Orthorhombic TaNb2Au6Al3 from first principles

TaNb2Au6Al3 was modelled from NbAu2Ga (P4/mmm) by replacing 33.3% of the Nb by Ta in an ordered pattern, then replacing Ga by Al.

Method
We optimised the atoms and lattice with plane-wave r2SCAN, keeping the symmetry. For comparison we relaxed it with the hybrid HSE06 and PBEsol.

Computing times, on virtual CPUs of a shared AMD EPYC server
Method | k-points | One run
r2SCAN | 8×8×4 | 99 s on 1 CPU
PBEsol | 8×8×4 | 59 s on 1 CPU
HSE06 | 8×8×4 | 58 s on 12 CPUs
HSEsol | 8×8×4 | 53 s on 12 CPUs
One run is the wall time to compute the 12-atom cell from scratch, at fixed geometry with those k-points, plus any analysis of its bands, orbitals and charges, which differs between methods.

HSE06 tends to make a metal's bands too wide and its moments too large, so a GGA is often nearer to measurement. The density of states is a broadened average over interpolated bands, and can be 20% or more from the value at the Fermi level itself.

Structure
The crystal is orthorhombic (Cmmm). Its primitive cell in extended XYZ format, in Å:
12
Lattice="2.9975 2.9975 0 -5.9882 2.9907 0 0 0 7.4265" pbc="T T T"
Al 1.499 1.499 3.713
Al -1.495 4.493 3.713
Al -1.495 1.495 3.713
Ta 1.499 1.499 0
Nb -1.495 4.493 0
Nb -1.496 1.496 0
Au 0 0 1.992
Au -2.998 2.998 2.006
Au 0.007 2.99 2.006
Au 0 0 5.434
Au -2.998 2.998 5.42
Au 0.007 2.99 5.42

Properties
Formation energy (eV/atom): r2SCAN gives −0.246, HSE06 gives −0.244, PBEsol gives −0.276
Volume per atom (Å³): r2SCAN gives 16.66, HSE06 gives 16.64, PBEsol gives 16.40
Bulk modulus (GPa): PBEsol gives 174
Density of states within 0.4 eV of E_F (states/eV per atom): r2SCAN gives 0.46, HSE06 gives 0.39, PBEsol gives 0.49
Shear modulus (GPa): PBEsol gives 54
Debye temperature from elasticity (K): PBEsol gives 261

It has no band gap in r2SCAN. It has none in HSE06 or HSEsol either.

Stability
At 0 K, r2SCAN finds no imaginary vibration at the zone centre.